Relaxed structures: LiGaGe

Biaxial strain was applied to LiGaGe in the (0001) plane. Positive strain is tensile. The atoms and the rest of the lattice relaxed, so that the only stress is the imposed one.

LiGaGe (P63mc), -2% biaxial strain in the (0001) plane, relaxed in PBEsol (GPAW):
{"group": "P6_3mc", "cell": {"a": 4.112, "c": 6.827}, "sites": [["Ga", "2b", "1/3", "2/3", 0.0559], ["Ge", "2b", "1/3", "2/3", 0.4399], ["Li", "2a", 0, 0, 0.2542]]}

LiGaGe (P63mc), -1% biaxial strain in the (0001) plane, relaxed in PBEsol (GPAW):
{"group": "P6_3mc", "cell": {"a": 4.154, "c": 6.796}, "sites": [["Ga", "2b", "1/3", "2/3", 0.0553], ["Ge", "2b", "1/3", "2/3", 0.4406], ["Li", "2a", 0, 0, 0.2541]]}

LiGaGe (P63mc), +1% biaxial strain in the (0001) plane, relaxed in PBEsol (GPAW):
{"group": "P6_3mc", "cell": {"a": 4.238, "c": 6.745}, "sites": [["Ga", "2b", "1/3", "2/3", 0.0544], ["Ge", "2b", "1/3", "2/3", 0.4418], ["Li", "2a", 0, 0, 0.2538]]}

LiGaGe (P63mc), +2% biaxial strain in the (0001) plane, relaxed in PBEsol (GPAW):
{"group": "P6_3mc", "cell": {"a": 4.28, "c": 6.722}, "sites": [["Ga", "2b", "1/3", "2/3", 0.0542], ["Ge", "2b", "1/3", "2/3", 0.4423], ["Li", "2a", 0, 0, 0.2536]]}

LiGaGe (P63mc), +2% biaxial strain in the (0001) plane, other dimensions held, relaxed in PBEsol (GPAW):
{"group": "P6_3mc", "cell": {"a": 4.28, "c": 6.769}, "sites": [["Ga", "2b", "1/3", "2/3", 0.0543], ["Ge", "2b", "1/3", "2/3", 0.4417], ["Li", "2a", 0, 0, 0.254]]}
